Relaxed structures: InP

A uniaxial stress strained InP along [110]. Positive strain is tensile. The atoms and the rest of the lattice relaxed, so that the only stress is the imposed one.

InP (F-43m), -2.4% uniaxial strain along [110], relaxed in PBEsol (Quantum ESPRESSO):
{"group": "Imm2", "cell": {"a": 4.054, "b": 4.155, "c": 5.95}, "sites": [["In", "2a", 0, 0, 0.0021], ["P", "2b", 0, 0.5, 0.2479]]}

InP (F-43m), -2.4% uniaxial strain along [110], relaxed in PBE (VASP):
{"group": "Imm2", "cell": {"a": 4.112, "b": 4.214, "c": 6.032}, "sites": [["In", "2a", 0, 0, 0.002], ["P", "2b", 0, 0.5, 0.248]]}

InP (F-43m), -2.4% uniaxial strain along [110], relaxed in TPSS (VASP):
{"group": "Imm2", "cell": {"a": 4.104, "b": 4.207, "c": 6.024}, "sites": [["In", "2a", 0, 0, 0.0021], ["P", "2b", 0, 0.5, 0.2479]]}

InP (F-43m), -1.2% uniaxial strain along [110], relaxed in PBEsol (Quantum ESPRESSO):
{"group": "Imm2", "cell": {"a": 4.103, "b": 4.154, "c": 5.912}, "sites": [["In", "2a", 0, 0, 0.0011], ["P", "2b", 0, 0.5, 0.2489]]}

InP (F-43m), -1.2% uniaxial strain along [110], relaxed in PBE (VASP):
{"group": "Imm2", "cell": {"a": 4.163, "b": 4.214, "c": 5.995}, "sites": [["In", "2a", 0, 0, 0.001], ["P", "2b", 0, 0.5, 0.249]]}

InP (F-43m), -1.2% uniaxial strain along [110], relaxed in TPSS (VASP):
{"group": "Imm2", "cell": {"a": 4.155, "b": 4.206, "c": 5.986}, "sites": [["In", "2a", 0, 0, 0.001], ["P", "2b", 0, 0.5, 0.249]]}

InP (F-43m), +1.2% uniaxial strain along [110], relaxed in PBEsol (Quantum ESPRESSO):
{"group": "Imm2", "cell": {"a": 4.153, "b": 4.203, "c": 5.834}, "sites": [["In", "2a", 0, 0, 0.999], ["P", "2b", 0, 0.5, 0.751]]}

InP (F-43m), +1.2% uniaxial strain along [110], relaxed in PBE (VASP):
{"group": "Imm2", "cell": {"a": 4.213, "b": 4.264, "c": 5.92}, "sites": [["In", "2a", 0, 0, 0.999], ["P", "2b", 0, 0.5, 0.751]]}

InP (F-43m), +1.2% uniaxial strain along [110], relaxed in TPSS (VASP):
{"group": "Imm2", "cell": {"a": 4.205, "b": 4.256, "c": 5.908}, "sites": [["In", "2a", 0, 0, 0.999], ["P", "2b", 0, 0.5, 0.751]]}

InP (F-43m), +2.4% uniaxial strain along [110], relaxed in PBEsol (Quantum ESPRESSO):
{"group": "Imm2", "cell": {"a": 4.153, "b": 4.253, "c": 5.794}, "sites": [["In", "2a", 0, 0, 0.002], ["P", "2b", 0, 0.5, 0.248]]}

InP (F-43m), +2.4% uniaxial strain along [110], relaxed in PBE (VASP):
{"group": "Imm2", "cell": {"a": 4.213, "b": 4.314, "c": 5.882}, "sites": [["In", "2a", 0, 0, 0.9981], ["P", "2b", 0, 0.5, 0.7519]]}

InP (F-43m), +2.4% uniaxial strain along [110], relaxed in TPSS (VASP):
{"group": "Imm2", "cell": {"a": 4.206, "b": 4.306, "c": 5.868}, "sites": [["In", "2a", 0, 0, 0.9981], ["P", "2b", 0, 0.5, 0.7519]]}

InP (F-43m), +2.4% uniaxial strain along [110], other dimensions held, relaxed in PBEsol (Quantum ESPRESSO):
{"group": "Imm2", "cell": {"a": 4.153, "b": 4.253, "c": 5.874}, "sites": [["In", "2a", 0, 0, 0.0019], ["P", "2b", 0, 0.5, 0.2481]]}

InP (F-43m), +2.4% uniaxial strain along [110], other dimensions held, relaxed in PBE (VASP):
{"group": "Imm2", "cell": {"a": 4.213, "b": 4.314, "c": 5.958}, "sites": [["In", "2a", 0, 0, 0.9982], ["P", "2b", 0, 0.5, 0.7518]]}

InP (F-43m), +2.4% uniaxial strain along [110], other dimensions held, relaxed in TPSS (VASP):
{"group": "Imm2", "cell": {"a": 4.205, "b": 4.306, "c": 5.947}, "sites": [["In", "2a", 0, 0, 0.0018], ["P", "2b", 0, 0.5, 0.2482]]}
